Relaxed structures: CaPdGa2Ge

In CaPdGa2Ge, every Pd atom was replaced by Cu or Ag. Each began in the structure of CaPdGa2Ge, and the atoms and the lattice relaxed within its symmetry.

CaPdGa2Ge (I4mm), relaxed in r2SCAN-L (VASP):
{"group": "I4mm", "cell": {"a": 4.094, "c": 11.461}, "sites": [["Ca", "2a", 0, 0, 0.9982], ["Ga", "4b", 0, 0.5, 0.2482], ["Ge", "2a", 0, 0, 0.3969], ["Pd", "2a", 0, 0, 0.6167]]}

CaCuGa2Ge (I4mm), relaxed in PBEsol (our DFT code):
{"group": "I4mm", "cell": {"a": 4.085, "c": 10.801}, "sites": [["Ca", "2a", 0, 0, 0.0001], ["Cu", "2a", 0, 0, 0.6195], ["Ga", "4b", 0, 0.5, 0.2439], ["Ge", "2a", 0, 0, 0.4009]]}

CaCuGa2Ge (I4mm), relaxed in r2SCAN-L (VASP):
{"group": "I4mm", "cell": {"a": 4.115, "c": 10.903}, "sites": [["Ca", "2a", 0, 0, 0.0011], ["Cu", "2a", 0, 0, 0.6191], ["Ga", "4b", 0, 0.5, 0.2441], ["Ge", "2a", 0, 0, 0.3999]]}

CaAgGa2Ge (I4mm), relaxed in PBEsol (our DFT code):
{"group": "I4mm", "cell": {"a": 4.171, "c": 11.417}, "sites": [["Ag", "2a", 0, 0, 0.6144], ["Ca", "2a", 0, 0, 0.9964], ["Ga", "4b", 0, 0.5, 0.2521], ["Ge", "2a", 0, 0, 0.3933]]}

CaAgGa2Ge (I4mm), relaxed in r2SCAN-L (VASP):
{"group": "I4mm", "cell": {"a": 4.204, "c": 11.568}, "sites": [["Ag", "2a", 0, 0, 0.6139], ["Ca", "2a", 0, 0, 0.9968], ["Ga", "4b", 0, 0.5, 0.2526], ["Ge", "2a", 0, 0, 0.3924]]}
